Crystal record: SbVO3F (P21/c)

The starting structure is that of FeTeO3F (P21/c), with Fe replaced by V, and Te replaced by Sb.

Method
VASP relaxed the atoms and the lattice in PBE+U, with PBE PAW potentials (O, F, V_pv, Sb), a 520 eV cutoff, Gaussian smearing of 0.05 eV, U = 3.25 eV on V d and 5×5×2 k-points along the computed cell's own vectors. r2SCAN was run once at that geometry, with no U, from the same starting spins. The spins are collinear and spin–orbit coupling is left out, so no moment has an orbital part. An atom's moment is the part within a sphere round it, so the atoms' moments needn't add up to the cell's. In a test, such moments on V to Ni lay typically 0.2 to 0.4 μB from measured ordered moments. In a test, a search of spin orders like the one below ended with antiparallel spins for three in four known antiferromagnets, and with parallel ones for seven in eight ferromagnets.

Computing times, on virtual CPUs of a shared Intel Xeon server
Method | k-points | Work | Runs | Total CPU time
PBE+U (VASP) | 5×5×2 | 1 cell of 24 atoms, relaxed | 4 | 3.2 h
r2SCAN (VASP) | 5×5×2 | 1 cell of 24 atoms, fixed geometry | 1 | 1.9 h
A total includes any relaxation, mostly from another method's geometry, and further runs for band edges, spin states, other properties or references, whose cells and meshes can differ.

The PBE+U formation energy is against the pure elements, each relaxed by the same method but with no U on V. It includes the fitted corrections of Wang et al. (2021) that the Materials Project uses: −0.687 eV for each O, −0.462 eV for each F and −1.700 eV for each V. In a test on known compounds, such values lay typically 0.05 eV per atom from measured enthalpies, and over 0.18 in one case of ten. It doesn't show whether the crystal is stable against other compounds.

Structure
The crystal is monoclinic (P21/c). Its 24-atom cell in extended XYZ format, in Å:
24
Lattice="5.3177 0 -0.0083 0 5.0004 0 -3.643 0 12.6915" pbc="T T T"
O 1.668 4.388 1.889
O 2.692 2.113 7.236
O 2.185 2.097 10.186
O 0.007 0.613 10.794
O -1.017 2.887 5.447
O 1.829 1.887 4.449
O -2.332 4.597 8.843
O -0.154 3.113 8.234
O 4.513 0.387 0.891
O -2.839 4.613 11.792
O -0.51 2.903 2.497
O 4.007 0.403 3.84
F 2.296 4.681 6.197
F -0.621 0.32 6.487
F 0.474 2.82 12.542
F 1.201 2.18 0.141
V 3.083 1.35 5.44
V -1.408 3.651 7.243
V 0.414 3.85 0.897
V 1.261 1.151 11.786
Sb 1.497 1.111 8.539
Sb 3.318 1.389 2.193
Sb -1.644 3.612 10.49
Sb 0.178 3.889 4.144

Spin moments in μB, in the same order of atoms:
PBE+U: −0.10 −0.02 0.00 −0.10 −0.02 −0.10 0.00 −0.10 −0.02 −0.02 0.00 0.00 0.00 0.00 0.00 0.00 1.07 1.07 1.07 1.07 0.00 0.00 0.00 0.00
r2SCAN: −0.12 −0.01 0.01 −0.12 −0.01 −0.12 0.01 −0.12 −0.01 −0.01 0.01 0.01 0.01 0.01 0.01 0.01 1.06 1.06 1.06 1.06 0.00 0.00 0.00 0.00

Results
Net spin moment of the 24-atom cell: PBE+U gives 4.00 μB, r2SCAN gives 4.00 μB
Formation energy: PBE+U gives −2.342 eV/atom
Volume: PBE+U gives 14.06 Å³ per atom

In PBE+U the state given has parallel spins, and a gap at the computed k-points. Its spins started with sizes of 3 μB on V. The crystal was first relaxed from a start with parallel spins, and two other patterns of signs were then tried at that geometry. The first state is the one given. The nearest other had antiparallel spins that cancel, and lay within 1 meV per atom of V of it, above or below. So small a difference leaves the true order open. The relaxation kept the symmetry of the atoms and their starting spins. Any distortions of under 0.02 Å were then averaged out.